Relaxed structures: Al4BSb5

Films of Al4BSb5 with (100) faces were cut to different thicknesses. Each has the bulk's composition, and bare surfaces. Indices refer to the conventional cell of the ordered crystal (Imm2). The in-plane lattice was held at the bulk's, and all atoms relaxed.

The (100) surface of Al4BSb5 (Imm2), 4.2 Å film, relaxed in PBEsol (VASP):
20
Lattice="6.0073 0 0 0 21.2237 0 0 0 15.102" pbc="T T F"
Sb 1.873 4.389 6.063
Sb 1.873 16.835 6.063
Sb 1.366 0 6.35
Sb 1.844 8.744 6.412
Sb 1.844 12.479 6.412
Al 2.687 2.145 7.214
Al 2.687 19.079 7.214
B 2.694 10.612 7.332
Al 2.829 6.478 7.425
Al 2.829 14.746 7.425
Al 5.833 4.134 7.677
Al 5.833 17.09 7.677
B 5.697 0 7.77
Al 5.691 8.467 7.888
Al 5.691 12.757 7.888
Sb 4.848 1.867 8.69
Sb 4.848 19.356 8.69
Sb 4.37 10.612 8.752
Sb 4.877 6.223 9.039
Sb 4.877 15.001 9.039

The (100) surface of Al4BSb5 (Imm2), 6.3 Å film, relaxed in PBEsol (VASP):
30
Lattice="6.0073 0 0 0 21.2237 0 0 0 17.2039" pbc="T T F"
Sb 1.515 4.356 6.104
Sb 1.515 16.867 6.104
Sb 1.663 8.831 6.26
Sb 1.663 12.393 6.26
Sb 1.102 0 6.554
Al 2.644 2.159 7.001
Al 2.778 6.524 7.013
Al 2.778 14.7 7.013
Al 2.644 19.064 7.001
B 2.74 10.612 7.109
B 0.037 0 8.602
Sb 4.805 1.948 8.602
Al 0.487 4.1 8.602
Sb 4.903 6.309 8.602
Al 0.315 8.618 8.602
Sb 4.438 10.612 8.602
Al 0.315 12.605 8.602
Sb 4.903 14.915 8.602
Al 0.487 17.123 8.602
Sb 4.805 19.276 8.602
B 2.74 10.612 10.095
Al 2.644 2.159 10.203
Al 2.778 6.524 10.191
Al 2.778 14.7 10.191
Al 2.644 19.064 10.203
Sb 1.102 0 10.65
Sb 1.663 8.831 10.944
Sb 1.663 12.393 10.944
Sb 1.515 4.356 11.1
Sb 1.515 16.867 11.1

The (100) surface of Al4BSb5 (Imm2), 8.4 Å film, relaxed in PBEsol (VASP):
40
Lattice="6.0073 0 0 0 21.2237 0 0 0 19.3059" pbc="T T F"
Sb 1.548 4.302 6.037
Sb 1.548 16.922 6.037
Sb 1.622 8.835 6.296
Sb 1.622 12.389 6.296
Sb 1.098 0 6.56
Al 2.667 2.109 7.024
Al 2.667 19.115 7.024
Al 2.676 6.488 7.069
Al 2.676 14.736 7.069
B 2.676 10.612 7.186
Al 0.304 4.12 8.4
Al 0.304 17.103 8.4
Al 0.12 8.605 8.527
Al 0.12 12.619 8.527
B 0.019 0 8.607
Sb 4.766 1.917 8.63
Sb 4.766 19.307 8.63
Sb 4.778 6.305 8.653
Sb 4.301 10.612 8.743
Sb 4.778 14.919 8.653
Sb 1.297 0 10.563
Sb 1.774 4.307 10.653
Sb 1.762 8.695 10.676
B 3.023 10.612 10.699
Sb 1.762 12.528 10.676
Sb 1.774 16.917 10.653
Al 3.124 2.007 10.779
Al 3.124 19.217 10.779
Al 3.308 6.492 10.906
Al 3.308 14.732 10.906
B 5.68 0 12.12
Al 5.679 4.124 12.237
Al 5.679 17.1 12.237
Al 5.671 8.503 12.281
Al 5.671 12.721 12.281
Sb 4.101 10.612 12.746
Sb 4.625 1.777 13.009
Sb 4.625 19.447 13.009
Sb 4.552 6.31 13.269
Sb 4.552 14.914 13.269
